Relaxed structures: YScAuGa

In YScAuGa, one Y atom in 8 was replaced by Ti or La. All runs used one cell of 32 atoms, in which the atoms and the lattice relaxed.

Ti substituting for Y in YScAuGa (P-43m), 1 in 8, relaxed in PBEsol (GPAW):
{"group": "R3m", "cell": {"a": 9.669, "c": 23.927}, "sites": [["Au", "3a", 0, 0, 0.2473], ["Au", "3a", 0, 0, 0.7342], ["Au", "9b", 0.1678, 0.3356, 0.8401], ["Au", "9b", 0.1874, 0.3747, 0.326], ["Ga", "3a", 0, 0, 0.0006], ["Ga", "3a", 0, 0, 0.5], ["Ga", "9b", 0.01, 0.505, 0.252], ["Ga", "9b", 0.1686, 0.3372, 0.0857], ["Sc", "3a", 0, 0, 0.3765], ["Sc", "3a", 0, 0, 0.8768], ["Sc", "9b", 0.0011, 0.5006, 0.8751], ["Sc", "9b", 0.0012, 0.5006, 0.3763], ["Ti", "3a", 0, 0, 0.6157], ["Y", "3a", 0, 0, 0.123], ["Y", "9b", 0.1696, 0.3392, 0.963], ["Y", "9b", 0.1713, 0.3426, 0.4571]]}

La substituting for Y in YScAuGa (P-43m), 1 in 8, relaxed in PBEsol (GPAW):
{"group": "R3m", "cell": {"a": 9.789, "c": 24.028}, "sites": [["Au", "3a", 0, 0, 0.2477], ["Au", "3a", 0, 0, 0.7513], ["Au", "9b", 0.0154, 0.5077, 0.0054], ["Au", "9b", 0.169, 0.3381, 0.8331], ["Ga", "3a", 0, 0, 0.497], ["Ga", "3a", 0, 0, 0.9976], ["Ga", "9b", 0.1679, 0.3358, 0.0825], ["Ga", "9b", 0.1714, 0.3427, 0.5828], ["La", "3a", 0, 0, 0.6213], ["Sc", "3a", 0, 0, 0.3727], ["Sc", "3a", 0, 0, 0.8708], ["Sc", "9b", 0.0044, 0.5022, 0.3753], ["Sc", "9b", 0.006, 0.503, 0.8755], ["Y", "3a", 0, 0, 0.1216], ["Y", "9b", 0.0034, 0.5017, 0.625], ["Y", "9b", 0.0043, 0.5022, 0.1271]]}
